Crystal record: BaSr7Au4 (P3m1)

This crystal was built from Ba2Au (P-3m1) by replacing 87.5% of the Ba by Sr in an ordered pattern.

The geometry is from r2SCAN (500 eV cutoff) under symmetry constraints. Values from PBEsol and the machine-learned potential SevenNet-l3i5 follow a separate relaxation.

Computing times, on virtual CPUs of a shared AMD EPYC server
Method | k-points | One run
r2SCAN | 4×4×4 | 91 s on 1 CPU
PBEsol | 4×4×4 | 63 s on 1 CPU
SevenNet-l3i5 | n/a | under 1 s on 1 CPU
One run is the wall time to compute the 12-atom cell from scratch, at fixed geometry with those k-points, plus any analysis of its bands, orbitals and charges, which differs between methods.

The density of states is a broadened average over interpolated bands, and can be 20% or more from the value at the Fermi level itself.

data_BaSr7Au4
_symmetry_space_group_name_H-M 'P3m1'
_symmetry_Int_Tables_number 156
_cell_length_a 9.155
_cell_length_b 9.155
_cell_length_c 7.158
_cell_angle_alpha 90
_cell_angle_beta 90
_cell_angle_gamma 120
loop_
_atom_site_label
_atom_site_fract_x
_atom_site_fract_y
_atom_site_fract_z
Sr1 0.5024 0.0049 0.7669
Sr2 0 0 0.758
Sr3 0.3313 0.1657 0.2362
Ba1 0.3333 0.6667 0.242
Au1 0.1643 0.3286 0.9944
Au2 0.6667 0.3333 0.0075

Formation energy (eV/atom): r2SCAN gives −0.551, PBEsol gives −0.471, SevenNet-l3i5 gives −0.587
Volume per atom (Å³): r2SCAN gives 43.30, PBEsol gives 41.24, SevenNet-l3i5 gives 45.22
Bulk modulus (GPa): PBEsol gives 16, SevenNet-l3i5 gives 22
Density of states within 0.4 eV of E_F (states/eV per atom): r2SCAN gives 0.74, PBEsol gives 0.76
Shear modulus (GPa): PBEsol gives 6, SevenNet-l3i5 gives 8
Debye temperature from elasticity (K): PBEsol gives 104, SevenNet-l3i5 gives 124

It has no band gap in r2SCAN.

At 0 K, r2SCAN finds no imaginary vibration at the zone centre.